Relaxed structures: Ni

Films of Ni were cut with (001), (110), (111) or (311) faces. Each has the bulk's composition, and bare surfaces. The in-plane lattice was held at the bulk's, and all atoms relaxed.

The (001) surface of Ni (Fm-3m), 10.5 Å film, spin-polarized, relaxed in PBE (VASP):
6
Lattice="2.4875 0 0 0 2.4875 0 0 0 21.7904" pbc="T T F"
Ni 1.244 1.244 6.548
Ni 0 0 8.241
Ni 1.244 1.244 10.013
Ni 0 0 11.777
Ni 1.244 1.244 13.549
Ni 0 0 15.242

The (110) surface of Ni (Fm-3m), 9.9 Å film, spin-polarized, relaxed in PBE (VASP):
8
Lattice="2.4875 0 0 0 3.5178 0 0 0 21.7021" pbc="T T F"
Ni 1.244 1.759 6.6
Ni 0 0 7.713
Ni 1.244 1.759 8.987
Ni 0 0 10.242
Ni 1.244 1.759 11.46
Ni 0 0 12.715
Ni 1.244 1.759 13.989
Ni 0 0 15.102

The (311) surface of Ni (Fm-3m), 9.5 Å film, spin-polarized, relaxed in PBE (VASP):
9
Lattice="2.4875 0 0 -1.2437 4.125 0 0 0 21.4813" pbc="T T F"
Ni 0 2.226 6.616
Ni 1.244 0.359 7.522
Ni 1.244 2.64 8.63
Ni 0 0.754 9.678
Ni 0 3 10.741
Ni 1.244 1.121 11.803
Ni 1.244 3.36 12.851
Ni 0 1.516 13.959
Ni 0 3.774 14.865
